Relaxed structures: CdS

In CdS, every Cd atom was replaced by Mg or Zn. Each began in the structure of CdS, and the atoms and the lattice relaxed within its symmetry.

MgS (P63mc), relaxed in PBE (VASP):
{"group": "P6_3mc", "cell": {"a": 4.05, "c": 6.486}, "sites": [["Mg", "2b", "1/3", "2/3", 0.9975], ["S", "2b", "1/3", "2/3", 0.3784]]}

MgS (P63mc), relaxed in optB88-vdW (SIESTA):
{"group": "P6_3mc", "cell": {"a": 4.069, "c": 6.519}, "sites": [["Mg", "2b", "1/3", "2/3", 0.9976], ["S", "2b", "1/3", "2/3", 0.3783]]}
